Cd6Se4TeS (C222)

Cd6Se4TeS was derived from Cd3Se2Te (I-4m2; itself made from CdSe by substitution) by replacing 50% of the Te by S in an ordered pattern.

We optimised the atoms and lattice with plane-wave r2SCAN in VASP, keeping the symmetry. We then ran the hybrid HSE06 (VASP) on the result. For comparison we relaxed it with PBEsol (VASP).

Computing times, on virtual CPUs of a shared Intel Xeon server
Method | k-points | One run
r2SCAN (VASP) | 4×4×4 | not given
PBEsol (VASP) | 4×4×4 | not given
GLLB-SC (GPAW) | 4×4×4 | 3.2 min on 2 CPUs
HSE06 (VASP) | 2×2×2 | not given
M06-SX (VASP) | 2×2×2 | not given
One run is the wall time to compute the 12-atom cell from scratch, at fixed geometry with those k-points, plus any analysis of its bands, orbitals and charges, which differs between methods.

Spin-orbit coupling is left out of the properties listed below, though the crystal holds Te. The formation energy's elemental references include the S8 molecule.

The crystal is orthorhombic (C222). Its primitive cell in POSCAR format:
Cd6Se4TeS
1.0
4.3617 4.3617 0
4.359 -4.359 0
-2.1809 -2.1809 -9.2369
Se Cd S Te
4 6 1 1
Direct
0.669 0.25 0.838
0.1658 0.75 0.8317
0.331 0.25 0.162
0.8342 0.75 0.1683
0.6795 0.4812 0.3306
0.1511 0.0188 0.3306
0.8489 0.0188 0.6694
0.3205 0.4812 0.6694
0.5 0.9918 0
0 0.5082 0
0 0.25 0.5
0.5 0.75 0.5

Property | Method and value
Band gap (eV) | r2SCAN gives 1.03, HSE06 gives 1.49, PBEsol gives 0.50
Formation energy (eV/atom) | r2SCAN gives −0.718, PBEsol gives −0.530
Volume per atom (Å³) | r2SCAN gives 29.27, PBEsol gives 28.55
Bulk modulus (GPa) | r2SCAN gives 51, PBEsol gives 51
Harmonic-mean electron mass (m_e) | r2SCAN gives 0.098, PBEsol gives 0.054
Harmonic-mean hole mass (m_e) | r2SCAN gives 0.26, PBEsol gives 0.16

In r2SCAN the gap is direct in this ordered cell; the conduction edge is mainly Cd s and Se s.

At 0 K, PBEsol finds no imaginary vibration at the zone centre.